Pt2Co3Cu3 (R-3m)

Pt2Co3Cu3 was built from PtCu3 (Pm-3m) by making a 1 + 1 superlattice of Cu and Co (111) planes.

How was it computed?
VASP relaxed the cell in PBEsol, with PBE PAW potentials (Co, Cu, Pt), a 500 eV cutoff, Gaussian smearing of 0.1 eV. That geometry also served for r2SCAN (VASP) and r2SCAN-L (VASP). A copy was also relaxed with the machine-learned potential MACE-MPA-0.

Computing times, on virtual CPUs of a shared Intel Xeon server
Method | k-points | One run
PBEsol (VASP) | 10×10×10 | not given
r2SCAN (VASP) | 10×10×10 | not given
r2SCAN-L (VASP) | 10×10×10 | not given
MACE-MPA-0 | n/a | under 1 s on 1 CPU
PBEsol+DMFT (w2dynamics) | 8×8×8 | 6.6 min on 8 CPUs
One run is the wall time to compute the 8-atom cell from scratch, at fixed geometry with those k-points, plus any analysis of its bands, orbitals and charges, which differs between methods. DMFT's k-points and times are for primitive cells, which can have fewer atoms, and one run covers its bands and all the iterations of its loop.

r2SCAN-L is an orbital-free form of r2SCAN, which takes the density's Laplacian in place of the kinetic energy density. The density of states is a broadened average over interpolated bands, and can be 20% or more from the value at the Fermi level itself. The spins were started parallel, and another order may lie lower.

Where are the atoms?
Trigonal, R-3m (No. 166, hexagonal axes), with a = 5.127 Å, c = 12.721 Å
Co 9e (0, 1/2, 0)
Cu 9d (0, 1/2, 1/2)
Pt 3a (0, 0, 0), 3b (0, 0, 1/2)

What is known of its stability?
At 0 K, MACE-MPA-0 finds no imaginary vibration in a supercell of 64 atoms.

What does the calculation predict?
Property | Method and value
Formation energy (eV/atom) | PBEsol gives 0.016, MACE-MPA-0 gives −0.008
Spin moment per atom (μB) | PBEsol gives 0.73, r2SCAN gives 0.82, r2SCAN-L gives 0.76
Volume per atom (Å³) | PBEsol gives 12.07, MACE-MPA-0 gives 12.62
Bulk modulus (GPa) | MACE-MPA-0 gives 182
Density of states within 0.4 eV of E_F (states/eV per atom) | PBEsol gives 1.14, r2SCAN gives 0.68, r2SCAN-L gives 0.85

It has no band gap in PBEsol, and the states at the Fermi level are mainly Co d. Dynamical mean-field theory (PBEsol+DMFT in w2dynamics; U = 7.3 eV and J = 0.88 eV on Co d) describes the paramagnet at 600 K. Such results depend on U and J. The paramagnet is a metal whose quasiparticles are damped, so its mass enhancement is rough. It has a mass enhancement of 3.6 and unscreened d moments of up to 1.3 μB.